Crystal record: NbMoSe4 (Cmm2)

NbMoSe4 was derived from WMoSe4 (Cmm2) by replacing W by Nb.

Method
Structure relaxed by r2SCAN+rVV10 in the program VASP. Also run on that structure: the hybrid HSE06 (VASP) and LDA (GPAW). Relaxed separately: rev-vdW-DF2 (VASP).

Computing times, on virtual CPUs of a shared AMD EPYC server
Method | k-points | One run
r2SCAN+rVV10 (VASP) | 11×7×11 | not given
rev-vdW-DF2 (VASP) | 11×7×11 | not given
LDA (GPAW) | 11×7×11 | 7.6 min on 2 CPUs
SCAN+rVV10 (VASP) | 11×7×11 | not given
HSE06 (VASP) | 10×6×10 | not given
PBEsol+DMFT (w2dynamics) | 10×6×10 | not given
One run is the wall time to compute the 6-atom cell from scratch, at fixed geometry with those k-points, plus any analysis of its bands, orbitals and charges, which differs between methods. HSE06 (VASP) takes its exact exchange from every second k-point along each axis. DMFT's k-points and times are for primitive cells, which can have fewer atoms, and one run covers its bands and all the iterations of its loop.

HSE06 tends to make a metal's bands too wide and its moments too large, so a GGA is often nearer to measurement. The density of states is a broadened average over interpolated bands, and can be 20% or more from the value at the Fermi level itself.

Structure
The crystal is orthorhombic (Cmm2). Its primitive cell in POSCAR format:
NbMoSe4
1.0
3.4049 0 0
0 0 5.8693
1.7024 -6.4717 0
Se Mo Nb
4 1 1
Direct
0.1259 0.3365 0.7482
0.8741 0.3365 0.2518
0.3705 0.8289 0.2591
0.6295 0.8289 0.7409
0.5 0.5036 0
0 0.9925 0

Properties
Property | r2SCAN+rVV10 | HSE06 | rev-vdW-DF2 | LDA
Formation energy (eV/atom) | −0.855 | n/a | −0.765 | n/a
Volume per atom (Å³) | 21.55 | n/a | 21.13 | n/a
Density of states at E_F (states/eV per atom) | 0.54 | 0.32 | 0.62 | 0.61

It has no band gap in r2SCAN+rVV10, and the states at the Fermi level are mainly Mo d, Nb d and Se p. It has none in HSE06 either. The tight-binding model GFN1-xTB disagrees on the volume per atom, giving 18.66 Å³. Dynamical mean-field theory (PBEsol+DMFT in w2dynamics; U = 3.2 eV and J = 0.53 eV on Mo d; U = 3 eV and J = 0.48 eV on Nb d; a static U of 3 eV on Se p) describes the paramagnet at 600 K. Such results depend on U and J, and some true Mott insulators stay metals. The paramagnet is a Fermi liquid. It has a mass enhancement of 1.1 and no large unscreened d moment.